Crystal record: VTa2NbO8 (Imm2)

The starting structure is that of NbO2 (P4_2/mnm), with 1/2 of the Nb replaced by Ta and 1/4 of the Nb replaced by V in one ordered arrangement.

How was it computed?
We optimised the atoms and lattice with plane-wave PBEsol, keeping the symmetry. We then ran the hybrid HSE06 on the result. For comparison we relaxed it with the machine-learned potential SevenNet-0.

Computing times, on virtual CPUs of a shared Intel Xeon (Granite Rapids) server
Method | k-points | One run
PBEsol | 7×7×7 | 2.2 min on 4 CPUs
r2SCAN | 7×7×7 | 4 min on 2 CPUs
HSE06 | 4×4×4 | 2.3 min on 6 CPUs
SevenNet-0 | n/a | under 1 s on 1 CPU
One run is the wall time to compute the 12-atom cell from scratch, at fixed geometry with those k-points, plus any analysis of its bands, orbitals and charges, which differs between methods.

A machine-learned potential finds that this structure, once disturbed, distorts and gains at least 6 meV per atom. Bulk VTa2NbO8 was computed with parallel spins. At its relaxed geometry under PBEsol, the lower of two antiparallel starts ends within 15 meV per magnetic atom, so the true order is left open.

Where are the atoms?
Orthorhombic, Imm2 (No. 44), with a = 6.737 Å, b = 6.806 Å, c = 5.915 Å
O 4c (0.298, 0, 0.996), 4d (0, 0.206, 0.244), 4c (0.298, 0, 0.504), 4d (0, 0.210, 0.753)
V 2b (1/2, 0, 0.254)
Nb 2a (0, 0, 0.511)
Ta 2b (0, 1/2, 0.251), 2a (0, 0, 0.990)

What does the calculation predict?
Property | Method and value
Formation energy (eV/atom) | PBEsol gives −2.656
Spin moment per atom (μB) | PBEsol gives 0.25, HSE06 gives 0.32
Volume per atom (Å³) | PBEsol gives 11.30, SevenNet-0 gives 12.10
Bulk modulus (GPa) | SevenNet-0 gives 184

It has no band gap in PBEsol, and the states at the Fermi level are mainly V d, Nb d and Ta d.

What is known of its stability?
At 0 K, SevenNet-0 finds no imaginary vibration at the zone centre.